Relaxed structures: Cu2ZnGeS4

In Cu2ZnGeS4, one Cu atom in 10 was replaced by Si, Cr or Mo. All runs used one cell of 40 atoms, in which the atoms and the lattice relaxed.

Si substituting for Cu in Cu2ZnGeS4 (I-42m), 1 in 10, relaxed in r2SCAN:
{"group": "I-4", "cell": {"a": 11.929, "c": 10.742}, "sites": [["Cu", "2b", 0, 0, 0.5], ["Cu", "8g", 0.0956, 0.3015, 0.0027], ["Cu", "8g", 0.0977, 0.302, 0.5049], ["Ge", "2d", 0, 0.5, 0.75], ["Ge", "8g", 0.0942, 0.7952, 0.2513], ["S", "8g", 0.032, 0.1475, 0.8905], ["S", "8g", 0.0504, 0.1526, 0.3828], ["S", "8g", 0.0518, 0.6453, 0.1219], ["S", "8g", 0.0529, 0.6461, 0.6273], ["S", "8g", 0.2423, 0.7512, 0.3832], ["Si", "2a", 0, 0, 0], ["Zn", "2c", 0, 0.5, 0.25], ["Zn", "8g", 0.1162, 0.8, 0.7486]]}

Si substituting for Cu in Cu2ZnGeS4 (I-42m), 1 in 10, relaxed in PBEsol:
{"group": "I-4", "cell": {"a": 11.864, "c": 10.641}, "sites": [["Cu", "2b", 0, 0, 0.5], ["Cu", "8g", 0.0964, 0.3019, 0.5044], ["Cu", "8g", 0.0966, 0.3001, 0.0026], ["Ge", "2d", 0, 0.5, 0.75], ["Ge", "8g", 0.0945, 0.7947, 0.251], ["S", "8g", 0.0346, 0.1484, 0.8889], ["S", "8g", 0.0509, 0.1518, 0.3843], ["S", "8g", 0.051, 0.6443, 0.1191], ["S", "8g", 0.0538, 0.6473, 0.625], ["S", "8g", 0.2446, 0.7518, 0.3848], ["Si", "2a", 0, 0, 0], ["Zn", "2c", 0, 0.5, 0.25], ["Zn", "8g", 0.1153, 0.7999, 0.7482]]}

Si substituting for Cu in Cu2ZnGeS4 (I-42m), 1 in 10, relaxed in r2SCAN+rVV10:
{"group": "I-4", "cell": {"a": 11.881, "c": 10.692}, "sites": [["Cu", "2b", 0, 0, 0.5], ["Cu", "8g", 0.0956, 0.301, 0.0023], ["Cu", "8g", 0.0972, 0.3021, 0.5051], ["Ge", "2d", 0, 0.5, 0.75], ["Ge", "8g", 0.0945, 0.7954, 0.251], ["S", "8g", 0.0319, 0.1478, 0.8901], ["S", "8g", 0.0501, 0.1526, 0.3829], ["S", "8g", 0.0518, 0.6452, 0.1216], ["S", "8g", 0.0532, 0.6463, 0.6271], ["S", "8g", 0.2424, 0.7513, 0.3836], ["Si", "2a", 0, 0, 0], ["Zn", "2c", 0, 0.5, 0.25], ["Zn", "8g", 0.1164, 0.8, 0.7483]]}

Cr substituting for Cu in Cu2ZnGeS4 (I-42m), 1 in 10, spin-polarized, relaxed in r2SCAN:
{"group": "I-4", "cell": {"a": 11.825, "c": 10.711}, "sites": [["Cr", "2a", 0, 0, 0], ["Cu", "2b", 0, 0, 0.5], ["Cu", "8g", 0.0979, 0.2995, 0.0001], ["Cu", "8g", 0.1009, 0.3011, 0.5006], ["Ge", "2d", 0, 0.5, 0.75], ["Ge", "8g", 0.1013, 0.7977, 0.2541], ["S", "8g", 0.0447, 0.1526, 0.379], ["S", "8g", 0.0483, 0.644, 0.6218], ["S", "8g", 0.0519, 0.6549, 0.1244], ["S", "8g", 0.0558, 0.1535, 0.8682], ["S", "8g", 0.2477, 0.7492, 0.3788], ["Zn", "2c", 0, 0.5, 0.25], ["Zn", "8g", 0.102, 0.7996, 0.7455]]}

Cr substituting for Cu in Cu2ZnGeS4 (I-42m), 1 in 10, spin-polarized, relaxed in PBEsol:
{"group": "I-4", "cell": {"a": 11.77, "c": 10.607}, "sites": [["Cr", "2a", 0, 0, 0], ["Cu", "2b", 0, 0, 0.5], ["Cu", "8g", 0.0979, 0.2986, 0.9999], ["Cu", "8g", 0.1002, 0.3013, 0.5007], ["Ge", "2d", 0, 0.5, 0.75], ["Ge", "8g", 0.101, 0.7975, 0.2539], ["S", "8g", 0.0461, 0.1521, 0.3809], ["S", "8g", 0.0494, 0.6452, 0.6201], ["S", "8g", 0.0513, 0.6534, 0.1222], ["S", "8g", 0.0538, 0.1522, 0.8712], ["S", "8g", 0.2489, 0.7493, 0.3808], ["Zn", "2c", 0, 0.5, 0.25], ["Zn", "8g", 0.1024, 0.7997, 0.7457]]}

Cr substituting for Cu in Cu2ZnGeS4 (I-42m), 1 in 10, spin-polarized, relaxed in r2SCAN+rVV10:
{"group": "I-4", "cell": {"a": 11.778, "c": 10.667}, "sites": [["Cr", "2a", 0, 0, 0], ["Cu", "2b", 0, 0, 0.5], ["Cu", "8g", 0.0977, 0.2993, 0.0001], ["Cu", "8g", 0.1009, 0.3012, 0.5007], ["Ge", "2d", 0, 0.5, 0.75], ["Ge", "8g", 0.1014, 0.7977, 0.2542], ["S", "8g", 0.0449, 0.1526, 0.3794], ["S", "8g", 0.0484, 0.6441, 0.6215], ["S", "8g", 0.0519, 0.6547, 0.1243], ["S", "8g", 0.0555, 0.1536, 0.8682], ["S", "8g", 0.2479, 0.749, 0.3791], ["Zn", "2c", 0, 0.5, 0.25], ["Zn", "8g", 0.1021, 0.7996, 0.7453]]}

Mo substituting for Cu in Cu2ZnGeS4 (I-42m), 1 in 10, relaxed in r2SCAN:
{"group": "I-4", "cell": {"a": 11.881, "c": 10.713}, "sites": [["Cu", "2b", 0, 0, 0.5], ["Cu", "8g", 0.096, 0.3014, 0.9999], ["Cu", "8g", 0.1, 0.3015, 0.5008], ["Ge", "2d", 0, 0.5, 0.75], ["Ge", "8g", 0.1003, 0.7975, 0.2547], ["Mo", "2a", 0, 0, 0], ["S", "8g", 0.0477, 0.1519, 0.3799], ["S", "8g", 0.0485, 0.1519, 0.8785], ["S", "8g", 0.0494, 0.6458, 0.6236], ["S", "8g", 0.0517, 0.652, 0.1242], ["S", "8g", 0.2473, 0.7492, 0.3819], ["Zn", "2c", 0, 0.5, 0.25], ["Zn", "8g", 0.1068, 0.7997, 0.7474]]}

Mo substituting for Cu in Cu2ZnGeS4 (I-42m), 1 in 10, relaxed in PBEsol:
{"group": "I-4", "cell": {"a": 11.821, "c": 10.631}, "sites": [["Cu", "2b", 0, 0, 0.5], ["Cu", "8g", 0.0958, 0.3013, 0], ["Cu", "8g", 0.0994, 0.3017, 0.5011], ["Ge", "2d", 0, 0.5, 0.75], ["Ge", "8g", 0.1006, 0.7975, 0.2549], ["Mo", "2a", 0, 0, 0], ["S", "8g", 0.0465, 0.1522, 0.8801], ["S", "8g", 0.0487, 0.1516, 0.382], ["S", "8g", 0.0504, 0.647, 0.6219], ["S", "8g", 0.0515, 0.6506, 0.1224], ["S", "8g", 0.2486, 0.7489, 0.3846], ["Zn", "2c", 0, 0.5, 0.25], ["Zn", "8g", 0.1078, 0.7999, 0.7471]]}

Mo substituting for Cu in Cu2ZnGeS4 (I-42m), 1 in 10, relaxed in r2SCAN+rVV10:
{"group": "I-4", "cell": {"a": 11.833, "c": 10.666}, "sites": [["Cu", "2b", 0, 0, 0.5], ["Cu", "8g", 0.096, 0.3015, 0.9998], ["Cu", "8g", 0.1, 0.3015, 0.5008], ["Ge", "2d", 0, 0.5, 0.75], ["Ge", "8g", 0.1006, 0.7975, 0.2549], ["Mo", "2a", 0, 0, 0], ["S", "8g", 0.0476, 0.1518, 0.3801], ["S", "8g", 0.0487, 0.1522, 0.8781], ["S", "8g", 0.0494, 0.6459, 0.6234], ["S", "8g", 0.0518, 0.652, 0.1241], ["S", "8g", 0.2476, 0.749, 0.3823], ["Zn", "2c", 0, 0.5, 0.25], ["Zn", "8g", 0.1065, 0.7998, 0.7472]]}
